Triclinic AgZnVSO3 from first principles

This crystal was modelled from AgZnVO4 (I-4) by replacing 25% of the O by S in an ordered pattern. Relaxed with PBEsol (VASP) in place of PBEsol (our DFT code), this cell has proportions that differ by 4%, so its geometry is uncertain.

The geometry is from PBEsol (our DFT code, 420 eV cutoff). Single-point runs followed with the hybrid HSE06 (our DFT code). Values from local-orbital PBEsol+U (SIESTA; U = 2.5 eV on V 3d) follow a separate relaxation.

Computing times, on virtual CPUs of a shared AMD EPYC server
Method | k-points | One run
PBEsol (our DFT code) | 6×6×6 | 79 s on 1 CPU
PBEsol+U (SIESTA) | 6×6×6 | not given
r2SCAN (our DFT code) | 6×6×6 | 67 s on 1 CPU
TASK (VASP) | 6×6×6 | not given
HSE06 (our DFT code) | 4×4×4 | 94 s on 1 CPU
One run is the wall time to compute the 7-atom cell from scratch, at fixed geometry with those k-points, plus any analysis of its bands, orbitals and charges, which differs between methods.

The formation energy's elemental references include the S8 molecule.

The crystal is triclinic (P1). Its primitive cell in extended XYZ format, in Å:
7
Lattice="-4.3666 2.4468 -3.1358 -3.955 -2.4966 2.4147 4.3885 2.5379 3.1685" pbc="T T T"
S -2.718 -1.156 1.041
O -0.784 1.239 1.989
O 1.045 3.372 1.264
O -5.241 1.427 0.455
V -1.79 0.081 2.681
Zn -4.079 0.063 -0.277
Ag 4.065 2.472 3.161

Property | Method and value
Band gap (eV) | PBEsol gives 1.30, HSE06 gives 2.52, PBEsol+U gives 1.70
Formation energy (eV/atom) | PBEsol gives −1.382
Volume per atom (Å³) | PBEsol gives 16.43, PBEsol+U gives 16.24
Mean static permittivity | PBEsol gives 9.7
Bulk modulus (GPa) | PBEsol gives 43
Harmonic-mean electron mass (m_e) | PBEsol gives 1.543, PBEsol+U gives 1.784

In PBEsol the gap is indirect; the valence edge is mainly Ag d and S p; the conduction edge is mainly V d.

At 0 K, PBEsol finds no imaginary vibration at the zone centre. Its PBEsol energy of mixing from AgZnVO4 and AgZnVS4 in the I-4 structure is −26 meV/atom.